Relaxed structures: HfPtSe4

Biaxial strain was applied to HfPtSe4 in the (100) plane. Positive strain is tensile. Indices refer to the conventional cell of the ordered crystal (P2/m). On the hexagonal axes of the simpler crystal in which Hf and Pt aren't told apart, (100) is of the type {0001}. The atoms and the rest of the lattice relaxed, so that the only stress is the imposed one.

HfPtSe4 (P2/m), +1.2% biaxial strain in the (100) plane, relaxed in PBE+D3(BJ) (VASP):
{"group": "P2/m", "cell": {"a": 5.829, "b": 3.786, "c": 6.173, "beta": 92.22}, "sites": [["Hf", "1f", 0, 0.5, 0.5], ["Pt", "1a", 0, 0, 0], ["Se", "2m", 0.2713, 0, 0.6792], ["Se", "2n", 0.2524, 0.5, 0.1507]]}

HfPtSe4 (P2/m), +2.4% biaxial strain in the (100) plane, relaxed in PBE+D3(BJ) (VASP):
{"group": "P2/m", "cell": {"a": 5.744, "b": 3.831, "c": 6.246, "beta": 92.3}, "sites": [["Hf", "1f", 0, 0.5, 0.5], ["Pt", "1a", 0, 0, 0], ["Se", "2m", 0.2715, 0, 0.68], ["Se", "2n", 0.2516, 0.5, 0.151]]}

HfPtSe4 (P2/m), +2.4% biaxial strain in the (100) plane, other dimensions held, relaxed in PBE+D3(BJ) (VASP):
{"group": "P2/m", "cell": {"a": 5.895, "b": 3.831, "c": 6.247, "beta": 92.33}, "sites": [["Hf", "1f", 0, 0.5, 0.5], ["Pt", "1a", 0, 0, 0], ["Se", "2m", 0.265, 0, 0.6807], ["Se", "2n", 0.2465, 0.5, 0.1507]]}
